Computed properties of MoRhNi2 (P4/mmm)

MoRhNi2 was derived from TaRhNi2 (P4/mmm) by replacing Ta by Mo.

Our DFT code relaxed the cell in r2SCAN, with our DFT code's soft PAW datasets, plane waves to 500 eV, Gaussian smearing of 0.1 eV. A copy was also relaxed with the hybrid HSE06 (our DFT code), PBEsol (our DFT code) and the machine-learned potential PET-OMat-S.

Computing times, on virtual CPUs of a shared AMD EPYC server
Method | k-points | One run
r2SCAN (our DFT code) | 10×10×10 | 81 s on 1 CPU
PBEsol (our DFT code) | 10×10×10 | 42 s on 1 CPU
r2SCAN+SOC (VASP) | 10×10×10 | not given
v2-sregTM (VASP) | 10×10×10 | not given
r2SCAN+rVV10 (our DFT code) | 10×10×10 | 41 s on 1 CPU
HSE06 (our DFT code) | 8×8×8 | 49 s on 6 CPUs
RPA@PBEsol (VASP) | n/a | not given
PET-OMat-S | n/a | under 1 s on 1 CPU
One run is the wall time to compute the 4-atom cell from scratch, at fixed geometry with those k-points, plus any analysis of its bands, orbitals and charges, which differs between methods. The RPA's time for a cell covers about twenty starts of its program, on the primitive cell and several k-meshes, which count as one run.

r2SCAN tends to overstate a metal's moments. HSE06 tends to make a metal's bands too wide and its moments too large, so a GGA is often nearer to measurement. The density of states is a broadened average over interpolated bands, and can be 20% or more from the value at the Fermi level itself. The spins were started parallel, and another order may lie lower.

The crystal is tetragonal, P4/mmm (No. 123), with a = 3.680 Å, c = 3.698 Å. Its sites are Ni 2e (0, 1/2, 1/2); Rh 1c (1/2, 1/2, 0); Mo 1a (0, 0, 0).

Formation energy (eV/atom): r2SCAN gives −0.009, HSE06 gives 0.049, PBEsol gives −0.048, PET-OMat-S gives −0.047
Spin moment per atom (μB): r2SCAN gives 0.26, HSE06 gives 0.30, PBEsol gives 0.10
Volume per atom (Å³): r2SCAN gives 12.52, HSE06 gives 12.39, PBEsol gives 12.35, PET-OMat-S gives 12.76
Bulk modulus (GPa): r2SCAN gives 258, PBEsol gives 266, PET-OMat-S gives 233
Density of states at E_F (states/eV per atom): r2SCAN gives 0.84, HSE06 gives 0.46, PBEsol gives 1.31
Shear modulus (GPa): r2SCAN gives 102, PBEsol gives 96, PET-OMat-S gives 93
Debye temperature from elasticity (K): r2SCAN gives 447, PBEsol gives 434, PET-OMat-S gives 430
Highest phonon at Γ (cm⁻¹): PBEsol gives 237, PET-OMat-S gives 225

It has no band gap in r2SCAN, and the states at the Fermi level are mainly Mo d and Ni d. It has none in HSE06 either.

At 0 K, PBEsol finds no imaginary vibration at the zone centre. The RPA's numerical error is about 5 meV per atom in a crystal with a clear gap and 15 in one without, or at times three times that, so it doesn't resolve smaller differences. Its formation energies count from magnetic elements whose own energies can be 0.1 to 0.2 eV per atom off. In RPA@PBEsol (VASP), at the r2SCAN geometry and so with some strain energy, this crystal's formation energy from the elements is −0.009 eV/atom.